Relaxed structures: CuGaSiO4

In CuGaSiO4, one Cu atom in 6 was replaced by Mn or Pb. All runs used one cell of 42 atoms, in which the atoms and the lattice relaxed.

CuGaSiO4 (Cc), relaxed in r2SCAN+rVV10:
{"group": "Cc", "cell": {"a": 6.009, "b": 10.314, "c": 5.659, "beta": 117.38}, "sites": [["Cu", "4a", 0.405, 0.0646, 0.9397], ["Ga", "4a", 0.087, 0.167, 0.0922], ["O", "4a", 0.0913, 0.0138, 0.6446], ["O", "4a", 0.1114, 0.4501, 0.8087], ["O", "4a", 0.3563, 0.2938, 0.2258], ["O", "4a", 0.4514, 0.2801, 0.809], ["Si", "4a", 0.3726, 0.3795, 0.98]]}

Mn substituting for Cu in CuGaSiO4 (Cc), 1 in 6, spin-polarized, relaxed in r2SCAN:
42
Lattice="-0.4902 5.2419 -5.0957 -0.2981 -5.1524 -5.0138 -8.71 0.1158 4.9969" pbc="T T T"
Cu -1.07 2.021 -7.86
Si -1.39 -1.301 -7.601
Ga -3.289 1.018 -7.164
O -2.159 -0.44 -6.376
O -4.748 0.458 -6.076
O -0.75 2.124 -6.005
Mn -4.863 -1.572 -5.528
Cu -2.42 3.272 -5.335
Si -5.763 1.46 -5.243
Ga -7.983 -0.605 -4.651
Ga -1.574 -0.795 -4.547
O -1.682 -2.674 -4.265
O -4.907 2.534 -4.346
O -6.516 0.471 -4.106
O -4.983 -1.993 -3.57
O -2.994 -0.261 -3.475
O -9.279 -0.094 -3.492
O -2.154 3.06 -3.473
Cu -6.659 -3.02 -2.892
Cu -3.726 1.874 -2.911
Si -7.054 3.976 -2.67
Si -3.931 -1.275 -2.596
Ga -5.952 1.016 -2.155
O -3.052 -2.372 -1.759
O -9.093 -2.208 -1.82
O -6.119 2.958 -1.781
O -4.709 -0.419 -1.387
O -6.339 -3.013 -1.042
O -1.235 0.379 -0.978
O -7.353 0.531 -1.042
O -3.318 2.072 -1.009
Cu -7.952 -1.774 -0.31
Si -8.289 1.537 -0.182
Si -2.202 1.34 -0.112
Ga -4.313 -0.824 0.444
O -7.433 2.706 0.615
O -2.967 0.44 1.093
O -8.994 0.628 1.065
O -7.641 -2.053 1.546
O -5.668 -0.24 1.543
Ga -8.568 1.063 2.913
O -7.374 -0.356 3.602

Mn substituting for Cu in CuGaSiO4 (Cc), 1 in 6, spin-polarized, relaxed in PBE:
42
Lattice="-0.46 5.3532 -5.146 -0.3038 -5.2845 -5.0844 -8.7988 0.0972 5.0848" pbc="T T T"
Cu -1.061 2.079 -7.922
Si -1.369 -1.341 -7.7
Ga -3.315 1.012 -7.256
O -2.141 -0.461 -6.471
O -4.772 0.419 -6.132
O -0.754 2.18 -6.056
Mn -4.895 -1.634 -5.576
Cu -2.457 3.292 -5.359
Si -5.788 1.436 -5.284
Ga -8.028 -0.673 -4.7
Ga -1.563 -0.845 -4.61
O -4.924 2.514 -4.367
O -1.699 -2.769 -4.303
O -6.556 0.447 -4.136
O -5.023 -2.046 -3.614
O -2.991 -0.316 -3.512
O -9.336 -0.16 -3.524
O -2.147 3.131 -3.493
Cu -6.721 -3.08 -2.894
Cu -3.752 1.948 -2.893
Si -7.073 4.038 -2.681
Si -3.954 -1.323 -2.634
Ga -6.009 1.032 -2.156
O -3.102 -2.449 -1.76
O -9.16 -2.284 -1.81
O -6.143 3.011 -1.764
O -4.74 -0.437 -1.426
O -6.396 -3.116 -1.035
O -1.239 0.419 -0.994
O -7.42 0.556 -1.034
O -3.342 2.134 -0.997
Cu -8.056 -1.899 -0.258
Si -8.361 1.557 -0.153
Si -2.213 1.372 -0.103
Ga -4.333 -0.898 0.434
O -7.493 2.737 0.656
O -2.992 0.449 1.094
O -9.066 0.623 1.095
O -7.72 -2.118 1.601
O -5.697 -0.315 1.555
Ga -8.654 1.076 2.966
O -7.427 -0.377 3.646

Mn substituting for Cu in CuGaSiO4 (Cc), 1 in 6, spin-polarized, relaxed in r2SCAN+rVV10:
42
Lattice="-0.4966 5.2073 -5.0837 -0.2995 -5.1162 -5.0002 -8.6817 0.1187 4.9754" pbc="T T T"
Cu -1.07 2.002 -7.844
Si -1.398 -1.291 -7.579
Ga -3.282 1.02 -7.143
O -2.173 -0.439 -6.354
O -4.748 0.458 -6.068
O -0.752 2.119 -5.99
Mn -4.845 -1.562 -5.53
Cu -2.402 3.286 -5.339
Si -5.755 1.461 -5.233
Ga -7.968 -0.595 -4.635
Ga -1.576 -0.785 -4.534
O -1.678 -2.655 -4.255
O -4.9 2.532 -4.336
O -6.501 0.474 -4.088
O -4.97 -1.991 -3.576
O -3 -0.24 -3.473
O -9.259 -0.07 -3.48
O -2.146 3.035 -3.478
Cu -6.629 -3.024 -2.898
Cu -3.71 1.853 -2.923
Si -7.041 3.95 -2.668
Si -3.932 -1.262 -2.599
Ga -5.947 1.003 -2.162
O -3.049 -2.343 -1.753
O -9.071 -2.19 -1.819
O -6.102 2.93 -1.787
O -4.72 -0.41 -1.393
O -6.326 -2.979 -1.042
O -1.229 0.35 -0.97
O -7.345 0.508 -1.046
O -3.307 2.047 -1.019
Cu -7.912 -1.727 -0.327
Si -8.27 1.527 -0.187
Si -2.194 1.323 -0.113
Ga -4.308 -0.803 0.437
O -7.405 2.687 0.607
O -2.962 0.436 1.096
O -8.973 0.627 1.064
O -7.615 -2.044 1.531
O -5.662 -0.214 1.538
Ga -8.535 1.057 2.905
O -7.347 -0.354 3.597

Pb substituting for Cu in CuGaSiO4 (Cc), 1 in 6, relaxed in r2SCAN:
42
Lattice="-0.5531 5.3686 -5.143 -0.2784 -5.2758 -5.0625 -8.6552 0.1804 5.0045" pbc="T T T"
Cu -1.132 2.141 -7.941
Si -1.464 -1.328 -7.654
Ga -3.274 1.144 -7.263
O -2.219 -0.432 -6.436
O -4.815 0.818 -6.301
O -0.711 2.151 -6.096
Pb -4.857 -1.6 -5.601
Si -5.847 1.631 -5.347
Cu -2.399 3.296 -5.305
Ga -8.028 -0.584 -4.784
Ga -1.509 -0.809 -4.593
O -4.966 2.643 -4.394
O -1.688 -2.735 -4.321
O -6.545 0.513 -4.278
O -2.99 -0.319 -3.557
O -9.262 -0.097 -3.555
O -2.283 3.17 -3.456
O -4.878 -2.164 -3.373
Cu -3.791 1.861 -2.975
Cu -6.664 -2.965 -2.868
Si -3.808 -1.312 -2.528
Ga -5.987 1.008 -2.271
O -6.466 2.873 -2.011
O -9.12 -2.197 -1.897
O -2.767 -2.334 -1.786
O -4.579 -0.489 -1.32
O -3.216 1.925 -1.098
O -6.461 -2.971 -0.994
O -7.301 0.532 -1.01
O -1.072 0.384 -0.912
Cu -7.983 -1.594 -0.434
Si -8.209 1.643 -0.227
Si -2.11 1.321 -0.11
Ga -4.235 -0.834 0.489
O -7.341 2.84 0.563
O -8.97 0.808 1.043
O -2.881 0.44 1.109
O -7.835 -1.799 1.444
O -5.61 -0.292 1.559
Si -6.629 -1.268 2.353
Ga -8.474 1.189 2.895
O -7.293 -0.314 3.578

Pb substituting for Cu in CuGaSiO4 (Cc), 1 in 6, relaxed in PBE:
42
Lattice="-0.5022 5.5066 -5.1763 -0.2937 -5.4595 -5.141 -8.7138 0.1525 5.0948" pbc="T T T"
Cu -1.134 2.212 -7.976
Si -1.418 -1.382 -7.747
Ga -3.283 1.16 -7.367
O -2.194 -0.475 -6.533
O -4.816 0.78 -6.357
O -0.726 2.237 -6.118
Pb -4.791 -1.666 -5.678
Si -5.826 1.59 -5.356
Cu -2.436 3.404 -5.34
Ga -8.008 -0.708 -4.798
Ga -1.504 -0.868 -4.662
O -1.731 -2.872 -4.36
O -4.943 2.624 -4.409
O -6.501 0.46 -4.245
O -3.031 -0.401 -3.637
O -9.244 -0.189 -3.56
O -2.226 3.284 -3.487
O -4.961 -2.246 -3.429
Cu -3.774 1.964 -2.977
Cu -6.708 -3.108 -2.859
Si -3.881 -1.37 -2.595
Ga -6.035 0.986 -2.242
O -6.36 2.897 -1.975
O -9.155 -2.308 -1.867
O -2.883 -2.394 -1.773
O -4.687 -0.468 -1.423
O -3.221 1.937 -1.125
O -6.513 -3.139 -0.96
O -7.368 0.559 -0.997
O -1.025 0.421 -0.911
Cu -8.089 -1.832 -0.329
Si -8.271 1.658 -0.173
Si -2.1 1.347 -0.112
Ga -4.236 -0.915 0.44
O -7.375 2.856 0.626
O -2.908 0.457 1.092
O -9.025 0.778 1.086
O -7.86 -1.94 1.544
O -5.61 -0.416 1.565
Si -6.616 -1.376 2.415
Ga -8.488 1.191 2.954
O -7.257 -0.397 3.655

Pb substituting for Cu in CuGaSiO4 (Cc), 1 in 6, relaxed in r2SCAN+rVV10:
42
Lattice="-0.5469 5.3247 -5.1269 -0.2873 -5.2396 -5.0525 -8.6218 0.1704 4.9868" pbc="T T T"
Cu -1.122 2.104 -7.926
Si -1.467 -1.319 -7.63
Ga -3.264 1.138 -7.242
O -2.23 -0.434 -6.413
O -4.81 0.806 -6.294
O -0.711 2.141 -6.077
Pb -4.839 -1.605 -5.611
Si -5.831 1.613 -5.329
Cu -2.375 3.302 -5.3
Ga -8.005 -0.592 -4.763
Ga -1.511 -0.799 -4.58
O -4.949 2.623 -4.381
O -1.695 -2.714 -4.313
O -6.517 0.495 -4.249
O -2.999 -0.294 -3.557
O -9.228 -0.085 -3.531
O -2.265 3.146 -3.454
O -4.856 -2.178 -3.384
Cu -3.765 1.83 -2.989
Cu -6.628 -2.984 -2.871
Si -3.81 -1.301 -2.538
Ga -5.967 0.964 -2.268
O -6.427 2.823 -2.012
O -9.093 -2.199 -1.891
O -2.762 -2.299 -1.782
O -4.608 -0.486 -1.339
O -3.201 1.881 -1.112
O -6.457 -2.955 -0.991
O -7.284 0.499 -1.01
O -1.055 0.354 -0.897
Cu -7.952 -1.575 -0.441
Si -8.181 1.617 -0.225
Si -2.097 1.301 -0.11
Ga -4.223 -0.821 0.479
O -7.301 2.805 0.56
O -8.944 0.794 1.048
O -2.875 0.435 1.111
O -7.806 -1.805 1.437
O -5.598 -0.277 1.551
Si -6.601 -1.272 2.343
Ga -8.429 1.164 2.892
O -7.252 -0.325 3.577
